Relaxed structures: TaCo2

In TaCo2, a fraction x of the Co atoms was replaced by Ni. Every composition used one cell of 6 atoms with 4 of these sites, and the atoms and the lattice relaxed.

Ta2Co3Ni (R-3m), relaxed in PBEsol (our DFT code):
{"group": "R-3m", "cell": {"a": 4.722, "c": 11.431}, "sites": [["Co", "9d", 0, 0.5, 0.5], ["Ni", "3a", 0, 0, 0], ["Ta", "6c", 0, 0, 0.3743]]}

Ta2Co3Ni (R-3m), relaxed in mBEEF (VASP):
{"group": "R-3m", "cell": {"a": 4.706, "c": 11.367}, "sites": [["Co", "9d", 0, 0.5, 0.5], ["Ni", "3a", 0, 0, 0], ["Ta", "6c", 0, 0, 0.3738]]}

Ta2Co3Ni (R-3m), relaxed in HSE06 (our DFT code):
{"group": "R-3m", "cell": {"a": 4.76, "c": 11.357}, "sites": [["Co", "9d", 0, 0.5, 0.5], ["Ni", "3a", 0, 0, 0], ["Ta", "6c", 0, 0, 0.3709]]}

TaCoNi (Imma), relaxed in PBEsol (our DFT code):
{"group": "Imma", "cell": {"a": 4.667, "b": 4.748, "c": 6.677}, "sites": [["Co", "4a", 0, 0, 0], ["Ni", "4c", 0.25, 0.25, 0.25], ["Ta", "4e", 0, 0.25, 0.6239]]}

TaCoNi (Imma), relaxed in revTPSS (VASP):
{"group": "Imma", "cell": {"a": 4.667, "b": 4.753, "c": 6.677}, "sites": [["Co", "4a", 0, 0, 0], ["Ni", "4c", 0.25, 0.25, 0.25], ["Ta", "4e", 0, 0.25, 0.6239]]}

TaCoNi (Imma), relaxed in mBEEF (VASP):
{"group": "Imma", "cell": {"a": 4.638, "b": 4.739, "c": 6.648}, "sites": [["Co", "4a", 0, 0, 0], ["Ni", "4c", 0.25, 0.25, 0.25], ["Ta", "4e", 0, 0.25, 0.6232]]}

TaCoNi (Imma), relaxed in HSE06 (our DFT code):
{"group": "Imma", "cell": {"a": 4.636, "b": 4.805, "c": 6.706}, "sites": [["Co", "4a", 0, 0, 0], ["Ni", "4c", 0.25, 0.25, 0.25], ["Ta", "4e", 0, 0.25, 0.6202]]}

Ta2CoNi3 (R-3m), relaxed in PBEsol (our DFT code):
{"group": "R-3m", "cell": {"a": 4.705, "c": 11.644}, "sites": [["Co", "3b", 0, 0, 0.5], ["Ni", "9e", 0, 0.5, 0], ["Ta", "6c", 0, 0, 0.1252]]}

Ta2CoNi3 (R-3m), relaxed in mBEEF (VASP):
{"group": "R-3m", "cell": {"a": 4.683, "c": 11.614}, "sites": [["Co", "3b", 0, 0, 0.5], ["Ni", "9e", 0, 0.5, 0], ["Ta", "6c", 0, 0, 0.1254]]}

Ta2CoNi3 (R-3m), relaxed in HSE06 (our DFT code):
{"group": "R-3m", "cell": {"a": 4.711, "c": 11.718}, "sites": [["Co", "3b", 0, 0, 0.5], ["Ni", "9e", 0, 0.5, 0], ["Ta", "6c", 0, 0, 0.1257]]}

TaNi2 (Fd-3m), relaxed in revTPSS (VASP):
{"group": "Fd-3m", "origin": 2, "cell": {"a": 6.689}, "sites": [["Ni", "16d", 0, 0, 0.5], ["Ta", "8a", 0.125, 0.125, 0.125]]}
